Relaxed structures: In2Ga2P3Sb

Biaxial strain was applied to In2Ga2P3Sb in the (010) plane. Positive strain is tensile. Indices refer to the conventional cell of the ordered crystal (Cm). The atoms and the rest of the lattice relaxed, so that the only stress is the imposed one.

In2Ga2P3Sb (Cm), relaxed in PBEsol (VASP):
{"group": "Cm", "cell": {"a": 13.755, "b": 4.094, "c": 7.144, "beta": 99.87}, "sites": [["Ga", "2a", 0.0476, 0.5, 0.182], ["Ga", "2a", 0.0662, 0, 0.687], ["In", "2a", 0.3163, 0.5, 0.9197], ["In", "2a", 0.3239, 0, 0.4647], ["P", "2a", 0.004, 0, 0.9934], ["P", "2a", 0.0106, 0.5, 0.5085], ["P", "2a", 0.2414, 0, 0.749], ["Sb", "2a", 0.2401, 0.5, 0.2457]]}

In2Ga2P3Sb (Cm), -3% biaxial strain in the (010) plane, relaxed in PBEsol (VASP):
{"group": "Cm", "cell": {"a": 13.342, "b": 4.199, "c": 6.931, "beta": 99.87}, "sites": [["Ga", "2a", 0.0462, 0.5, 0.18], ["Ga", "2a", 0.0651, 0, 0.6855], ["In", "2a", 0.3151, 0.5, 0.914], ["In", "2a", 0.3228, 0, 0.4599], ["P", "2a", 0.0051, 0, 0.9956], ["P", "2a", 0.0123, 0.5, 0.5112], ["P", "2a", 0.2421, 0, 0.754], ["Sb", "2a", 0.2412, 0.5, 0.2498]]}

In2Ga2P3Sb (Cm), -1.5% biaxial strain in the (010) plane, relaxed in PBEsol (VASP):
{"group": "Cm", "cell": {"a": 13.548, "b": 4.141, "c": 7.038, "beta": 99.87}, "sites": [["Ga", "2a", 0.0472, 0.5, 0.1817], ["Ga", "2a", 0.0658, 0, 0.6868], ["In", "2a", 0.3157, 0.5, 0.9167], ["In", "2a", 0.3232, 0, 0.4621], ["P", "2a", 0.0044, 0, 0.9947], ["P", "2a", 0.0112, 0.5, 0.5101], ["P", "2a", 0.2417, 0, 0.7508], ["Sb", "2a", 0.2407, 0.5, 0.2471]]}

In2Ga2P3Sb (Cm), +1.5% biaxial strain in the (010) plane, relaxed in PBEsol (VASP):
{"group": "Cm", "cell": {"a": 13.961, "b": 4.054, "c": 7.252, "beta": 99.87}, "sites": [["Ga", "2a", 0.0482, 0.5, 0.1824], ["Ga", "2a", 0.0665, 0, 0.6871], ["In", "2a", 0.3167, 0.5, 0.922], ["In", "2a", 0.3242, 0, 0.4665], ["P", "2a", 0.0035, 0, 0.9927], ["P", "2a", 0.0099, 0.5, 0.5074], ["P", "2a", 0.2413, 0, 0.7474], ["Sb", "2a", 0.2398, 0.5, 0.2445]]}

In2Ga2P3Sb (Cm), +3% biaxial strain in the (010) plane, relaxed in PBEsol (VASP):
{"group": "Cm", "cell": {"a": 14.167, "b": 4.008, "c": 7.359, "beta": 99.87}, "sites": [["Ga", "2a", 0.0485, 0.5, 0.1829], ["Ga", "2a", 0.0667, 0, 0.6876], ["In", "2a", 0.3173, 0.5, 0.9237], ["In", "2a", 0.3248, 0, 0.4689], ["P", "2a", 0.003, 0, 0.992], ["P", "2a", 0.0093, 0.5, 0.5066], ["P", "2a", 0.2411, 0, 0.7457], ["Sb", "2a", 0.2393, 0.5, 0.2427]]}

In2Ga2P3Sb (Cm), +3% biaxial strain in the (010) plane, relaxed in r2SCAN (VASP):
{"group": "Cm", "cell": {"a": 14.226, "b": 4.051, "c": 7.369, "beta": 99.95}, "sites": [["Ga", "2a", 0.0498, 0.5, 0.1829], ["Ga", "2a", 0.0672, 0, 0.6874], ["In", "2a", 0.3163, 0.5, 0.9233], ["In", "2a", 0.3238, 0, 0.4662], ["P", "2a", 0.0026, 0, 0.993], ["P", "2a", 0.009, 0.5, 0.5075], ["P", "2a", 0.2414, 0, 0.7457], ["Sb", "2a", 0.24, 0.5, 0.2439]]}

In2Ga2P3Sb (Cm), +3% biaxial strain in the (010) plane, other dimensions held, relaxed in PBEsol (VASP):
{"group": "Cm", "cell": {"a": 14.167, "b": 4.094, "c": 7.359, "beta": 99.87}, "sites": [["Ga", "2a", 0.0489, 0.5, 0.1826], ["Ga", "2a", 0.0666, 0, 0.6871], ["In", "2a", 0.3164, 0.5, 0.9221], ["In", "2a", 0.3237, 0, 0.4662], ["P", "2a", 0.003, 0, 0.9932], ["P", "2a", 0.0093, 0.5, 0.5076], ["P", "2a", 0.2417, 0, 0.7469], ["Sb", "2a", 0.2403, 0.5, 0.2445]]}
